Relaxed structures: Pd7In

A uniaxial stress strained Pd7In along [100]. Positive strain is tensile. The atoms and the rest of the lattice relaxed, so that the only stress is the imposed one.

Pd7In (I4/mmm), relaxed in HSE06:
{"group": "I4/mmm", "cell": {"a": 3.911, "c": 16.144}, "sites": [["In", "2b", 0, 0, 0.5], ["Pd", "2a", 0, 0, 0], ["Pd", "4e", 0, 0, 0.2502], ["Pd", "8g", 0, 0.5, 0.1256]]}

Pd7In (I4/mmm), +1% uniaxial strain along [100], relaxed in r2SCAN:
{"group": "Immm", "cell": {"a": 3.918, "b": 3.979, "c": 15.842}, "sites": [["In", "2c", 0, 0, 0.5], ["Pd", "2a", 0, 0, 0], ["Pd", "4i", 0, 0, 0.2496], ["Pd", "4j", 0, 0.5, 0.1263], ["Pd", "4j", 0, 0.5, 0.3738]]}

Pd7In (I4/mmm), +1% uniaxial strain along [100], relaxed in PBEsol:
{"group": "Immm", "cell": {"a": 3.895, "b": 3.953, "c": 15.673}, "sites": [["In", "2c", 0, 0, 0.5], ["Pd", "2a", 0, 0, 0], ["Pd", "4i", 0, 0, 0.2494], ["Pd", "4j", 0, 0.5, 0.1269], ["Pd", "4j", 0, 0.5, 0.3732]]}

Pd7In (I4/mmm), +1% uniaxial strain along [100], relaxed in HSE06:
{"group": "Immm", "cell": {"a": 3.889, "b": 3.95, "c": 16.073}, "sites": [["In", "2c", 0, 0, 0.5], ["Pd", "2a", 0, 0, 0], ["Pd", "4i", 0, 0, 0.2501], ["Pd", "4j", 0, 0.5, 0.1256], ["Pd", "4j", 0, 0.5, 0.3744]]}

Pd7In (I4/mmm), +2% uniaxial strain along [100], relaxed in r2SCAN:
{"group": "Immm", "cell": {"a": 3.898, "b": 4.019, "c": 15.79}, "sites": [["In", "2c", 0, 0, 0.5], ["Pd", "2a", 0, 0, 0], ["Pd", "4i", 0, 0, 0.2496], ["Pd", "4j", 0, 0.5, 0.1263], ["Pd", "4j", 0, 0.5, 0.3738]]}

Pd7In (I4/mmm), +2% uniaxial strain along [100], relaxed in PBEsol:
{"group": "Immm", "cell": {"a": 3.875, "b": 3.992, "c": 15.619}, "sites": [["In", "2c", 0, 0, 0.5], ["Pd", "2a", 0, 0, 0], ["Pd", "4i", 0, 0, 0.2494], ["Pd", "4j", 0, 0.5, 0.1269], ["Pd", "4j", 0, 0.5, 0.3733]]}

Pd7In (I4/mmm), +2% uniaxial strain along [100], relaxed in HSE06:
{"group": "Immm", "cell": {"a": 3.875, "b": 3.989, "c": 15.975}, "sites": [["In", "2c", 0, 0, 0.5], ["Pd", "2a", 0, 0, 0], ["Pd", "4i", 0, 0, 0.2499], ["Pd", "4j", 0, 0.5, 0.1257], ["Pd", "4j", 0, 0.5, 0.3746]]}

Pd7In (I4/mmm), +3% uniaxial strain along [100], relaxed in r2SCAN:
{"group": "Immm", "cell": {"a": 3.879, "b": 4.058, "c": 15.739}, "sites": [["In", "2c", 0, 0, 0.5], ["Pd", "2a", 0, 0, 0], ["Pd", "4i", 0, 0, 0.2495], ["Pd", "4j", 0, 0.5, 0.1263], ["Pd", "4j", 0, 0.5, 0.3739]]}

Pd7In (I4/mmm), +3% uniaxial strain along [100], relaxed in PBEsol:
{"group": "Immm", "cell": {"a": 3.857, "b": 4.032, "c": 15.57}, "sites": [["In", "2c", 0, 0, 0.5], ["Pd", "2a", 0, 0, 0], ["Pd", "4i", 0, 0, 0.2493], ["Pd", "4j", 0, 0.5, 0.1269], ["Pd", "4j", 0, 0.5, 0.3733]]}

Pd7In (I4/mmm), +3% uniaxial strain along [100], relaxed in HSE06:
{"group": "Immm", "cell": {"a": 3.864, "b": 4.029, "c": 15.875}, "sites": [["In", "2c", 0, 0, 0.5], ["Pd", "2a", 0, 0, 0], ["Pd", "4i", 0, 0, 0.2497], ["Pd", "4j", 0, 0.5, 0.1257], ["Pd", "4j", 0, 0.5, 0.3747]]}

Pd7In (I4/mmm), +3% uniaxial strain along [100], other dimensions held, relaxed in r2SCAN:
{"group": "Immm", "cell": {"a": 3.94, "b": 4.058, "c": 15.894}, "sites": [["In", "2c", 0, 0, 0.5], ["Pd", "2a", 0, 0, 0], ["Pd", "4i", 0, 0, 0.2495], ["Pd", "4j", 0, 0.5, 0.1263], ["Pd", "4j", 0, 0.5, 0.3739]]}

Pd7In (I4/mmm), +3% uniaxial strain along [100], other dimensions held, relaxed in PBEsol:
{"group": "Immm", "cell": {"a": 3.914, "b": 4.032, "c": 15.729}, "sites": [["In", "2c", 0, 0, 0.5], ["Pd", "2a", 0, 0, 0], ["Pd", "4i", 0, 0, 0.2493], ["Pd", "4j", 0, 0.5, 0.127], ["Pd", "4j", 0, 0.5, 0.3732]]}

Pd7In (I4/mmm), +3% uniaxial strain along [100], other dimensions held, relaxed in HSE06:
{"group": "Immm", "cell": {"a": 3.911, "b": 4.029, "c": 16.147}, "sites": [["In", "2c", 0, 0, 0.5], ["Pd", "2a", 0, 0, 0], ["Pd", "4i", 0, 0, 0.2499], ["Pd", "4j", 0, 0.5, 0.1255], ["Pd", "4j", 0, 0.5, 0.3747]]}
